Relaxed structures: InGaP2

In InGaP2, a fraction x of the Ga atoms was replaced by Al. Every composition used one cell of 12 atoms with 3 of these sites, and the atoms and the lattice relaxed.

InGaP2 (Cm), relaxed in r2SCAN:
{"group": "Cm", "cell": {"a": 17.564, "b": 4.006, "c": 8.025, "beta": 103.21}, "sites": [["Ga", "2a", 0.3385, 0, 0.669], ["Ga", "2a", 0.4967, 0.5, 0.5033], ["Ga", "2a", 0.4989, 0.5, 0.9944], ["In", "2a", 0.1631, 0.5, 0.3383], ["In", "2a", 0.1663, 0.5, 0.8267], ["In", "2a", 0.3373, 0, 0.1686], ["P", "2a", 0.0715, 0, 0.2887], ["P", "2a", 0.0764, 0, 0.7851], ["P", "2a", 0.2488, 0.5, 0.1261], ["P", "2a", 0.2606, 0.5, 0.629], ["P", "2a", 0.4205, 0, 0.4719], ["P", "2a", 0.4215, 0, 0.949]]}

InGaP2 (Cm), relaxed in PBEsol:
{"group": "Cm", "cell": {"a": 17.484, "b": 3.993, "c": 7.998, "beta": 103.23}, "sites": [["Ga", "2a", 0.001, 0, 0.0054], ["Ga", "2a", 0.0033, 0, 0.4969], ["Ga", "2a", 0.1617, 0.5, 0.3311], ["In", "2a", 0.1627, 0.5, 0.8315], ["In", "2a", 0.3337, 0, 0.1734], ["In", "2a", 0.3369, 0, 0.6616], ["P", "2a", 0.0785, 0.5, 0.0509], ["P", "2a", 0.0796, 0.5, 0.5283], ["P", "2a", 0.2396, 0, 0.3712], ["P", "2a", 0.2512, 0, 0.8738], ["P", "2a", 0.4235, 0.5, 0.2148], ["P", "2a", 0.4284, 0.5, 0.7113]]}

InGaP2 (Cm), relaxed in r2SCAN+rVV10:
{"group": "Cm", "cell": {"a": 17.509, "b": 3.993, "c": 7.999, "beta": 103.22}, "sites": [["Ga", "2a", 0.3385, 0, 0.669], ["Ga", "2a", 0.4966, 0.5, 0.5032], ["Ga", "2a", 0.499, 0.5, 0.9944], ["In", "2a", 0.163, 0.5, 0.3385], ["In", "2a", 0.1663, 0.5, 0.8266], ["In", "2a", 0.3374, 0, 0.1685], ["P", "2a", 0.0714, 0, 0.2887], ["P", "2a", 0.0763, 0, 0.785], ["P", "2a", 0.2487, 0.5, 0.1262], ["P", "2a", 0.2607, 0.5, 0.629], ["P", "2a", 0.4205, 0, 0.4719], ["P", "2a", 0.4216, 0, 0.949]]}

In3AlGa2P6 (Cm), relaxed in r2SCAN:
{"group": "Cm", "cell": {"a": 17.547, "b": 4.009, "c": 8.035, "beta": 103.2}, "sites": [["Al", "2a", 0.4988, 0.5, 0.9949], ["Ga", "2a", 0.3384, 0, 0.6688], ["Ga", "2a", 0.4968, 0.5, 0.5038], ["In", "2a", 0.1631, 0.5, 0.3383], ["In", "2a", 0.1663, 0.5, 0.8264], ["In", "2a", 0.3374, 0, 0.1684], ["P", "2a", 0.0713, 0, 0.2888], ["P", "2a", 0.0762, 0, 0.7856], ["P", "2a", 0.2488, 0.5, 0.1259], ["P", "2a", 0.2605, 0.5, 0.6285], ["P", "2a", 0.4205, 0, 0.4718], ["P", "2a", 0.4219, 0, 0.9487]]}

In3AlGa2P6 (Cm), relaxed in PBEsol:
{"group": "Cm", "cell": {"a": 17.465, "b": 3.997, "c": 8.011, "beta": 103.22}, "sites": [["Al", "2a", 0.0011, 0, 0.0048], ["Ga", "2a", 0.0032, 0, 0.4962], ["Ga", "2a", 0.1618, 0.5, 0.3314], ["In", "2a", 0.1626, 0.5, 0.8316], ["In", "2a", 0.3336, 0, 0.1736], ["In", "2a", 0.3369, 0, 0.6616], ["P", "2a", 0.0783, 0.5, 0.0513], ["P", "2a", 0.0795, 0.5, 0.5284], ["P", "2a", 0.2397, 0, 0.3717], ["P", "2a", 0.2512, 0, 0.874], ["P", "2a", 0.4236, 0.5, 0.2145], ["P", "2a", 0.4285, 0.5, 0.7108]]}

In3AlGa2P6 (Cm), relaxed in r2SCAN+rVV10:
{"group": "Cm", "cell": {"a": 17.493, "b": 3.997, "c": 8.011, "beta": 103.21}, "sites": [["Al", "2a", 0.0011, 0, 0.005], ["Ga", "2a", 0.0032, 0, 0.4962], ["Ga", "2a", 0.1616, 0.5, 0.3312], ["In", "2a", 0.1626, 0.5, 0.8316], ["In", "2a", 0.3336, 0, 0.1738], ["In", "2a", 0.3369, 0, 0.6614], ["P", "2a", 0.0782, 0.5, 0.0514], ["P", "2a", 0.0795, 0.5, 0.5282], ["P", "2a", 0.2394, 0, 0.3715], ["P", "2a", 0.2513, 0, 0.874], ["P", "2a", 0.4238, 0.5, 0.2146], ["P", "2a", 0.4288, 0.5, 0.7111]]}

In3Al2GaP6 (Cm), relaxed in PBEsol:
{"group": "Cm", "cell": {"a": 17.476, "b": 4.004, "c": 8.006, "beta": 103.19}, "sites": [["Al", "2a", 0.001, 0, 0.0044], ["Al", "2a", 0.1623, 0.5, 0.3311], ["Ga", "2a", 0.0031, 0, 0.4967], ["In", "2a", 0.1625, 0.5, 0.8313], ["In", "2a", 0.3339, 0, 0.1736], ["In", "2a", 0.337, 0, 0.6621], ["P", "2a", 0.0781, 0.5, 0.0512], ["P", "2a", 0.0794, 0.5, 0.5281], ["P", "2a", 0.2397, 0, 0.3719], ["P", "2a", 0.2511, 0, 0.8742], ["P", "2a", 0.4236, 0.5, 0.2146], ["P", "2a", 0.4282, 0.5, 0.7108]]}

In3Al2GaP6 (Cm), relaxed in r2SCAN+rVV10:
{"group": "Cm", "cell": {"a": 17.505, "b": 4.003, "c": 8.008, "beta": 103.18}, "sites": [["Al", "2a", 0.0011, 0, 0.0046], ["Al", "2a", 0.1621, 0.5, 0.331], ["Ga", "2a", 0.0032, 0, 0.4968], ["In", "2a", 0.1625, 0.5, 0.8313], ["In", "2a", 0.3339, 0, 0.1738], ["In", "2a", 0.337, 0, 0.6618], ["P", "2a", 0.0781, 0.5, 0.0514], ["P", "2a", 0.0795, 0.5, 0.5278], ["P", "2a", 0.2394, 0, 0.3716], ["P", "2a", 0.2511, 0, 0.8742], ["P", "2a", 0.4238, 0.5, 0.2146], ["P", "2a", 0.4284, 0.5, 0.7111]]}

InAlP2 (Cm), relaxed in r2SCAN:
{"group": "Cm", "cell": {"a": 17.539, "b": 4.018, "c": 8.042, "beta": 103.26}, "sites": [["Al", "2a", 0.0011, 0, 0.0051], ["Al", "2a", 0.003, 0, 0.4971], ["Al", "2a", 0.1622, 0.5, 0.3313], ["In", "2a", 0.1623, 0.5, 0.831], ["In", "2a", 0.3339, 0, 0.1729], ["In", "2a", 0.337, 0, 0.6624], ["P", "2a", 0.0782, 0.5, 0.0516], ["P", "2a", 0.0791, 0.5, 0.527], ["P", "2a", 0.2397, 0, 0.3713], ["P", "2a", 0.2509, 0, 0.8738], ["P", "2a", 0.424, 0.5, 0.2147], ["P", "2a", 0.4287, 0.5, 0.7119]]}

InAlP2 (Cm), relaxed in PBEsol:
{"group": "Cm", "cell": {"a": 17.457, "b": 4.009, "c": 8.02, "beta": 103.28}, "sites": [["Al", "2a", 0.3375, 0, 0.6686], ["Al", "2a", 0.497, 0.5, 0.5028], ["Al", "2a", 0.499, 0.5, 0.9951], ["In", "2a", 0.163, 0.5, 0.3375], ["In", "2a", 0.1661, 0.5, 0.8272], ["In", "2a", 0.3378, 0, 0.169], ["P", "2a", 0.0716, 0, 0.2882], ["P", "2a", 0.0762, 0, 0.7856], ["P", "2a", 0.2492, 0.5, 0.1262], ["P", "2a", 0.2599, 0.5, 0.6284], ["P", "2a", 0.4209, 0, 0.4727], ["P", "2a", 0.4218, 0, 0.9487]]}

InAlP2 (Cm), relaxed in r2SCAN+rVV10:
{"group": "Cm", "cell": {"a": 17.49, "b": 4.008, "c": 8.021, "beta": 103.26}, "sites": [["Al", "2a", 0.001, 0, 0.0051], ["Al", "2a", 0.0031, 0, 0.4971], ["Al", "2a", 0.1623, 0.5, 0.3313], ["In", "2a", 0.1622, 0.5, 0.8311], ["In", "2a", 0.3339, 0, 0.173], ["In", "2a", 0.337, 0, 0.6623], ["P", "2a", 0.0781, 0.5, 0.0515], ["P", "2a", 0.0791, 0.5, 0.527], ["P", "2a", 0.2397, 0, 0.3713], ["P", "2a", 0.2509, 0, 0.8738], ["P", "2a", 0.424, 0.5, 0.2147], ["P", "2a", 0.4287, 0.5, 0.7118]]}
